Relaxed structures: SrSn2Te3

Films of SrSn2Te3 with (010) faces were cut to different thicknesses. Each has the bulk's composition, and bare surfaces. Indices refer to the conventional cell of the ordered crystal (C2/m). On the cubic axes of the simpler crystal in which Sr and Sn aren't told apart, (010) is of the type {110}. The in-plane lattice was held at the bulk's, and all atoms relaxed.

SrSn2Te3 (C2/m), relaxed in N12 (VASP):
{"group": "C2/m", "cell": {"a": 7.873, "b": 13.749, "c": 4.553, "beta": 125.28}, "sites": [["Sn", "4g", 0, 0.3347, 0], ["Sr", "2a", 0, 0, 0], ["Te", "2d", 0, 0.5, 0.5], ["Te", "4h", 0, 0.1741, 0.5]]}

SrSn2Te3 (C2/m), relaxed in LDA (VASP):
{"group": "C2/m", "cell": {"a": 7.777, "b": 13.585, "c": 4.492, "beta": 125.24}, "sites": [["Sn", "4g", 0, 0.3352, 0], ["Sr", "2a", 0, 0, 0], ["Te", "2d", 0, 0.5, 0.5], ["Te", "4h", 0, 0.1736, 0.5]]}

SrSn2Te3 (C2/m), relaxed in r2SCAN+SOC (our DFT code):
{"group": "C2/m", "cell": {"a": 7.95, "b": 13.867, "c": 4.597, "beta": 125.3}, "sites": [["Sn", "4g", 0, 0.3346, 0], ["Sr", "2a", 0, 0, 0], ["Te", "2d", 0, 0.5, 0.5], ["Te", "4h", 0, 0.174, 0.5]]}

The (010) surface of SrSn2Te3 (C2/m), 6.8 Å film, relaxed in r2SCAN (our DFT code):
6
Lattice="6.4879 0.01 0 -0.0057 4.5946 0 0 0 17.7628" pbc="T T F"
Te 3.244 0.005 6.463
Sn 0 0 6.816
Te -0.003 2.297 8.881
Sr 3.241 2.302 8.881
Sn 0 0 10.947
Te 3.244 0.005 11.3

The (010) surface of SrSn2Te3 (C2/m), 6.8 Å film, relaxed in PBEsol (our DFT code):
6
Lattice="6.3993 0.0111 0 -0.0047 4.5297 0 0 0 17.7628" pbc="T T F"
Te 3.2 0.006 6.466
Sn 0 0 6.858
Te -0.002 2.265 8.881
Sr 3.197 2.27 8.881
Sn 0 0 10.905
Te 3.2 0.006 11.297

The (010) surface of SrSn2Te3 (C2/m), 6.8 Å film, relaxed in N12 (VASP):
6
Lattice="6.4276 0.0112 0 -0.0047 4.5523 0 0 0 17.7628" pbc="T T F"
Te 3.214 0.006 6.472
Sn 0 0 6.889
Te -0.002 2.276 8.881
Sr 3.211 2.282 8.881
Sn 0 0 10.873
Te 3.214 0.006 11.291

The (010) surface of SrSn2Te3 (C2/m), 6.8 Å film, relaxed in r2SCAN+SOC (our DFT code):
6
Lattice="6.4882 0.0101 0 -0.0056 4.5938 0 0 0 17.7628" pbc="T T F"
Te 3.244 0.005 6.462
Sn 0 0 6.818
Te -0.003 2.297 8.881
Sr 3.241 2.302 8.881
Sn 0 0 10.945
Te 3.244 0.005 11.301

The (010) surface of SrSn2Te3 (C2/m), 13.7 Å film, relaxed in r2SCAN (our DFT code):
12
Lattice="6.4879 0.01 0 -0.0057 4.5946 0 0 0 24.6096" pbc="T T F"
Te 3.244 0.005 6.382
Sn 0 0 6.843
Sr 3.241 2.302 8.568
Te -0.003 2.297 8.862
Sn 0 0 11.321
Te 3.244 0.005 11.262
Te -0.003 2.297 13.347
Sn 3.241 2.302 13.289
Te 3.244 0.005 15.748
Sr 0 0 16.041
Sn 3.241 2.302 17.767
Te -0.003 2.297 18.228

The (010) surface of SrSn2Te3 (C2/m), 13.7 Å film, relaxed in PBEsol (our DFT code):
12
Lattice="6.3993 0.0111 0 -0.0047 4.5297 0 0 0 24.6096" pbc="T T F"
Te 3.2 0.006 6.429
Sn 0 0 6.962
Sr 3.197 2.27 8.622
Te -0.002 2.265 8.978
Te 3.2 0.006 11.247
Sn 0 0 11.336
Sn 3.197 2.27 13.274
Te -0.002 2.265 13.363
Te 3.2 0.006 15.632
Sr 0 0 15.987
Sn 3.197 2.27 17.648
Te -0.002 2.265 18.181

The (010) surface of SrSn2Te3 (C2/m), 13.7 Å film, relaxed in N12 (VASP):
12
Lattice="6.4276 0.0112 0 -0.0047 4.5523 0 0 0 24.6096" pbc="T T F"
Te 3.214 0.006 6.377
Sn 0 0 6.924
Sr 3.211 2.282 8.546
Te -0.002 2.276 8.916
Te 3.214 0.006 11.248
Sn 0 0 11.363
Sn 3.211 2.282 13.246
Te -0.002 2.276 13.362
Te 3.214 0.006 15.694
Sr 0 0 16.064
Sn 3.211 2.282 17.686
Te -0.002 2.276 18.232

The (010) surface of SrSn2Te3 (C2/m), 13.7 Å film, relaxed in r2SCAN+SOC (our DFT code):
12
Lattice="6.4882 0.0101 0 -0.0056 4.5938 0 0 0 24.6096" pbc="T T F"
Te 3.244 0.005 6.37
Sn 0 0 6.852
Sr 3.241 2.302 8.562
Te -0.003 2.297 8.869
Sn 0 0 11.327
Te 3.244 0.005 11.256
Sn 3.241 2.302 13.282
Te -0.003 2.297 13.354
Te 3.244 0.005 15.741
Sr 0 0 16.048
Sn 3.241 2.302 17.758
Te -0.003 2.297 18.239

The (010) surface of SrSn2Te3 (C2/m), 20.5 Å film, relaxed in r2SCAN (our DFT code):
18
Lattice="6.4879 0.01 0 -0.0057 4.5946 0 0 0 31.4564" pbc="T T F"
Te 3.244 0.005 6.371
Sn 0 0 6.801
Sr 3.241 2.302 8.59
Te -0.003 2.297 8.822
Sn 0 0 11.202
Te 3.244 0.005 11.221
Te -0.003 2.297 13.29
Sn 3.241 2.302 13.374
Sr 0 0 15.728
Te 3.244 0.005 15.728
Sn 3.241 2.302 18.082
Te -0.003 2.297 18.166
Te 3.244 0.005 20.235
Sn 0 0 20.254
Te -0.003 2.297 22.634
Sr 3.241 2.302 22.866
Sn 0 0 24.656
Te 3.244 0.005 25.086

The (010) surface of SrSn2Te3 (C2/m), 20.5 Å film, relaxed in PBEsol (our DFT code):
18
Lattice="6.3993 0.0111 0 -0.0047 4.5297 0 0 0 31.4564" pbc="T T F"
Te 3.2 0.006 6.464
Sn 0 0 6.948
Sr 3.197 2.27 8.689
Te -0.002 2.265 8.961
Sn 0 0 11.26
Te 3.2 0.006 11.274
Te -0.002 2.265 13.331
Sn 3.197 2.27 13.419
Sr 0 0 15.728
Te 3.2 0.006 15.728
Sn 3.197 2.27 18.037
Te -0.002 2.265 18.126
Sn 0 0 20.196
Te 3.2 0.006 20.183
Te -0.002 2.265 22.495
Sr 3.197 2.27 22.767
Sn 0 0 24.508
Te 3.2 0.006 24.993

The (010) surface of SrSn2Te3 (C2/m), 20.5 Å film, relaxed in N12 (VASP):
18
Lattice="6.4276 0.0112 0 -0.0047 4.5523 0 0 0 31.4564" pbc="T T F"
Te 3.214 0.006 6.382
Sn 0 0 6.892
Sr 3.211 2.282 8.587
Te -0.002 2.276 8.884
Sn 0 0 11.249
Te 3.214 0.006 11.238
Te -0.002 2.276 13.305
Sn 3.211 2.282 13.376
Sr 0 0 15.728
Te 3.214 0.006 15.728
Sn 3.211 2.282 18.081
Te -0.002 2.276 18.151
Sn 0 0 20.207
Te 3.214 0.006 20.219
Te -0.002 2.276 22.573
Sr 3.211 2.282 22.87
Sn 0 0 24.564
Te 3.214 0.006 25.074

The (010) surface of SrSn2Te3 (C2/m), 20.5 Å film, relaxed in LDA (VASP):
18
Lattice="6.3515 0.0118 0 -0.0041 4.4925 0 0 0 31.4564" pbc="T T F"
Te 3.176 0.006 6.539
Sn 0 0 7.013
Sr 3.174 2.252 8.752
Te -0.002 2.246 9.021
Sn 0 0 11.292
Te 3.176 0.006 11.3
Te -0.002 2.246 13.358
Sn 3.174 2.252 13.439
Sr 0 0 15.728
Te 3.176 0.006 15.728
Sn 3.174 2.252 18.018
Te -0.002 2.246 18.099
Sn 0 0 20.165
Te 3.176 0.006 20.157
Te -0.002 2.246 22.435
Sr 3.174 2.252 22.704
Sn 0 0 24.444
Te 3.176 0.006 24.918

The (010) surface of SrSn2Te3 (C2/m), 20.5 Å film, relaxed in r2SCAN+SOC (our DFT code):
18
Lattice="6.4882 0.0101 0 -0.0056 4.5938 0 0 0 31.4564" pbc="T T F"
Te 3.244 0.005 6.36
Sn 0 0 6.808
Sr 3.241 2.302 8.585
Te -0.003 2.297 8.827
Sn 0 0 11.205
Te 3.244 0.005 11.217
Te -0.003 2.297 13.292
Sn 3.241 2.302 13.373
Sr 0 0 15.728
Te 3.244 0.005 15.728
Sn 3.241 2.302 18.084
Te -0.003 2.297 18.164
Te 3.244 0.005 20.24
Sn 0 0 20.252
Te -0.003 2.297 22.63
Sr 3.241 2.302 22.872
Sn 0 0 24.648
Te 3.244 0.005 25.097
